Tetragonal KAlS2 from first principles

The starting structure is a calculated one from the Alexandria database (agm003615472).

Method
The geometry is from HSE06 (VASP, 450 eV cutoff) under symmetry constraints. Values from r2SCAN (VASP) follow a separate relaxation.

Computing times, on virtual CPUs of a shared Intel Xeon server
Method | k-points | One run
HSE06 (VASP) | 6×6×6 | not given
r2SCAN (VASP) | 8×8×8 | not given
rMGGAC (VASP) | 8×8×8 | not given
rSCAN (GPAW) | 8×8×8 | 7.3 min on 2 CPUs
B3PW91 (VASP) | 4×4×4 | not given
RPA@r2SCAN (VASP) | n/a | not given
One run is the wall time to compute the 4-atom cell from scratch, at fixed geometry with those k-points, plus any analysis of its bands, orbitals and charges, which differs between methods. Semilocal runs correct the energies, forces and stresses of HSE06 (VASP) for a coarse k-mesh, and a single run's time leaves them out. The RPA's time for a cell covers about twenty starts of its program, on the primitive cell and several k-meshes, which count as one run.

The formation energy's elemental references include the S8 molecule. A mobility here is the drift mobility that phonons alone allow, with no impurities, defects or alloy disorder; a Hall mobility can be 0.6 to 2 times that. It is from the Boltzmann equation at its own method's geometry, with bands fitted to a separate HSE06 run and spin–orbit coupling added. The phonons and couplings are PBEsol's, as the program for them takes no meta-GGA. The phonons are adjusted to match the speeds of sound and zone-centre vibrations of that method, and PBEsol's permittivity is lowered by a rule tuned to measured ones. In tests with r2SCAN the mobility was 0.7 to 1.2 times the highest measured one for the purest crystals (Si, Ge, GaAs and InP). Across 33 crystals this ratio was typically 1.3, as it was with PBEsol, and between 0.8 and 5 in four cases out of five. A change of under about 10% can be numerical.

Structure
The crystal is tetragonal (I-4m2). Its primitive cell in fractional coordinates:
a, b, c = 3.665, 3.665, 7.255 Å; α, β, γ = 104.63°, 75.37°, 90°
Al 0.25 0.25 0.5
S 0.3498 0.6502 0.3004
S 0.6502 0.3498 0.6996
K 0 0 0

Properties
Property | Method and value
Band gap (eV) | HSE06 gives 3.68, r2SCAN gives 3.06
Formation energy (eV/atom) | HSE06 gives −1.340, r2SCAN gives −1.456
Volume per atom (Å³) | HSE06 gives 22.75, r2SCAN gives 22.60
Electron mobility at 300 K (mean over directions), in cm²/(V s) | r2SCAN gives 55.9

In HSE06 the gap is indirect; the conduction edge is mainly Al p, S s and K d.

Stability
At 0 K, PBEsol in the program Quantum ESPRESSO finds no imaginary vibration at the zone centre. The RPA's numerical error is about 5 meV per atom in a crystal with a clear gap and 15 in one without, or at times three times that, so it doesn't resolve smaller differences. In RPA@r2SCAN (VASP), at the HSE06 geometry, this crystal's formation energy from the elements is −1.588 eV/atom.